Relaxed structures: Ca5Hg3

In Ca5Hg3, one Hg atom in 12 (9-fold site) was replaced by Ga or In. All runs used one cell of 32 atoms, in which the atoms and the lattice relaxed.

Ca5Hg3 (Fmmm), relaxed in r2SCAN:
{"group": "Fmmm", "cell": {"a": 11.427, "b": 11.465, "c": 15.014}, "sites": [["Ca", "8e", 0.25, 0.25, 0], ["Ca", "16m", 0, 0.1668, 0.3525], ["Ca", "16n", 0.1668, 0, 0.1477], ["Hg", "8f", 0.25, 0.25, 0.25], ["Hg", "8g", 0.1325, 0, 0.5], ["Hg", "8h", 0, 0.1319, 0]]}

Ca5Hg3 (Fmmm), relaxed in PBEsol:
{"group": "Fmmm", "cell": {"a": 11.322, "b": 11.375, "c": 14.786}, "sites": [["Ca", "8e", 0.25, 0.25, 0], ["Ca", "16m", 0, 0.1662, 0.3521], ["Ca", "16n", 0.1662, 0, 0.148], ["Hg", "8f", 0.25, 0.25, 0.25], ["Hg", "8g", 0.1325, 0, 0.5], ["Hg", "8h", 0, 0.132, 0]]}

Ga substituting for Hg (9-fold site) in Ca5Hg3 (Fmmm), 1 in 12, relaxed in r2SCAN:
{"group": "Cmm2", "cell": {"a": 11.52, "b": 14.955, "c": 11.365}, "sites": [["Ca", "4d", 0.2473, 0.5, 0.9962], ["Ca", "4d", 0.2491, 0.5, 0.5015], ["Ca", "4e", 0, 0.1476, 0.9174], ["Ca", "4e", 0, 0.1489, 0.5826], ["Ca", "4e", 0, 0.3543, 0.4169], ["Ca", "4e", 0, 0.3561, 0.0778], ["Ca", "8f", 0.1658, 0.3533, 0.7535], ["Ca", "8f", 0.1663, 0.1475, 0.2493], ["Ga", "2b", 0, 0.5, 0.8771], ["Hg", "2a", 0, 0, 0.1168], ["Hg", "2a", 0, 0, 0.3835], ["Hg", "2b", 0, 0.5, 0.6264], ["Hg", "4c", 0.25, 0.25, 0.0024], ["Hg", "4c", 0.25, 0.25, 0.5002], ["Hg", "4d", 0.1299, 0, 0.7486], ["Hg", "4d", 0.1329, 0.5, 0.2491]]}

Ga substituting for Hg (9-fold site) in Ca5Hg3 (Fmmm), 1 in 12, relaxed in PBEsol:
{"group": "Cmm2", "cell": {"a": 11.422, "b": 14.72, "c": 11.27}, "sites": [["Ca", "4d", 0.2473, 0.5, 0.9964], ["Ca", "4d", 0.249, 0.5, 0.5014], ["Ca", "4e", 0, 0.1481, 0.9167], ["Ca", "4e", 0, 0.1491, 0.5831], ["Ca", "4e", 0, 0.3542, 0.4164], ["Ca", "4e", 0, 0.3556, 0.0783], ["Ca", "8f", 0.1653, 0.3527, 0.7534], ["Ca", "8f", 0.1657, 0.1479, 0.2494], ["Ga", "2b", 0, 0.5, 0.877], ["Hg", "2a", 0, 0, 0.1166], ["Hg", "2a", 0, 0, 0.3834], ["Hg", "2b", 0, 0.5, 0.6264], ["Hg", "4c", 0.25, 0.25, 0.0023], ["Hg", "4c", 0.25, 0.25, 0.5003], ["Hg", "4d", 0.1303, 0, 0.7489], ["Hg", "4d", 0.1329, 0.5, 0.2489]]}

In substituting for Hg (9-fold site) in Ca5Hg3 (Fmmm), 1 in 12, relaxed in r2SCAN:
{"group": "Cmm2", "cell": {"a": 11.54, "b": 15.054, "c": 11.396}, "sites": [["Ca", "4d", 0.2477, 0, 0.9993], ["Ca", "4d", 0.2498, 0.5, 0.5002], ["Ca", "4e", 0, 0.148, 0.9167], ["Ca", "4e", 0, 0.1481, 0.582], ["Ca", "4e", 0, 0.352, 0.0841], ["Ca", "4e", 0, 0.3532, 0.4173], ["Ca", "8f", 0.1666, 0.1477, 0.2505], ["Ca", "8f", 0.1683, 0.3521, 0.7501], ["Hg", "2a", 0, 0, 0.1181], ["Hg", "2a", 0, 0, 0.383], ["Hg", "2b", 0, 0.5, 0.6186], ["Hg", "4c", 0.25, 0.25, 0.0023], ["Hg", "4c", 0.25, 0.25, 0.4997], ["Hg", "4d", 0.1302, 0, 0.7485], ["Hg", "4d", 0.1323, 0.5, 0.2491], ["In", "2b", 0, 0.5, 0.8796]]}

In substituting for Hg (9-fold site) in Ca5Hg3 (Fmmm), 1 in 12, relaxed in PBEsol:
{"group": "Cmm2", "cell": {"a": 11.436, "b": 14.824, "c": 11.297}, "sites": [["Ca", "4d", 0.248, 0, 0.9995], ["Ca", "4d", 0.2496, 0.5, 0.5001], ["Ca", "4e", 0, 0.1482, 0.5825], ["Ca", "4e", 0, 0.1484, 0.916], ["Ca", "4e", 0, 0.3513, 0.0848], ["Ca", "4e", 0, 0.353, 0.4168], ["Ca", "8f", 0.1661, 0.1479, 0.2505], ["Ca", "8f", 0.1677, 0.3516, 0.7499], ["Hg", "2a", 0, 0, 0.1179], ["Hg", "2a", 0, 0, 0.3828], ["Hg", "2b", 0, 0.5, 0.6191], ["Hg", "4c", 0.25, 0.25, 0.0019], ["Hg", "4c", 0.25, 0.25, 0.4997], ["Hg", "4d", 0.1307, 0, 0.7489], ["Hg", "4d", 0.1321, 0.5, 0.249], ["In", "2b", 0, 0.5, 0.8801]]}
